Relaxed structures: CdHgZnTe3

Films of CdHgZnTe3 with (010) faces were cut to different thicknesses. Each has the bulk's composition, and bare surfaces. Indices refer to the conventional cell of the ordered crystal (Imm2). On the tetragonal axes of the simpler crystal in which Cd and Hg aren't told apart, (010) is of the type {100}. The in-plane lattice was held at the bulk's, and all atoms relaxed.

The (010) surface of CdHgZnTe3 (Imm2), 4.5 Å film, relaxed in r2SCAN (VASP):
12
Lattice="19.3336 0 0 0 4.5221 0 0 0 15.2464" pbc="T T F"
Te 4.594 0 6.237
Te 10.866 0 6.234
Te 17.682 0 6.273
Zn 9.887 2.261 7.215
Hg 3.373 2.261 7.32
Cd 16.433 2.261 7.306
Cd 6.767 0 7.941
Hg 13.04 0 7.927
Zn 0.22 0 8.031
Te 1.199 2.261 9.013
Te 8.015 2.261 8.973
Te 14.26 2.261 9.009

The (010) surface of CdHgZnTe3 (Imm2), 6.7 Å film, relaxed in r2SCAN (VASP):
18
Lattice="19.3336 0 0 0 4.5221 0 0 0 17.4928" pbc="T T F"
Te 4.887 0 6.255
Te 11.064 0 6.251
Te 17.877 0 6.389
Hg 3.464 2.261 6.993
Zn 9.919 2.261 6.959
Cd 16.406 2.261 7.003
Cd 6.242 0 8.746
Hg 12.406 0 8.746
Zn 19.092 0 8.746
Te 1.285 2.261 8.746
Te 8.022 2.261 8.746
Te 14.221 2.261 8.746
Hg 3.464 2.261 10.5
Zn 9.919 2.261 10.534
Cd 16.406 2.261 10.49
Te 17.877 0 11.104
Te 4.887 0 11.238
Te 11.064 0 11.242

The (010) surface of CdHgZnTe3 (Imm2), 9.0 Å film, relaxed in r2SCAN (VASP):
24
Lattice="19.3336 0 0 0 4.5221 0 0 0 19.7392" pbc="T T F"
Te 4.914 0 6.199
Te 10.93 0 6.248
Te 17.905 0 6.27
Hg 3.551 2.261 7.071
Zn 9.896 2.261 7.133
Cd 16.521 2.261 7.074
Hg 12.599 0 8.496
Zn 19.252 0 8.514
Cd 6.345 0 8.607
Te 1.368 2.261 8.777
Te 14.327 2.261 8.778
Te 8.06 2.261 8.97
Te 17.726 0 10.769
Te 4.66 0 10.962
Te 11.035 0 10.962
Cd 16.012 2.261 11.132
Hg 2.932 2.261 11.244
Zn 9.586 2.261 11.225
Zn 0.229 0 12.606
Cd 6.855 0 12.665
Hg 13.218 0 12.668
Te 1.263 2.261 13.492
Te 8.238 2.261 13.469
Te 14.581 2.261 13.54
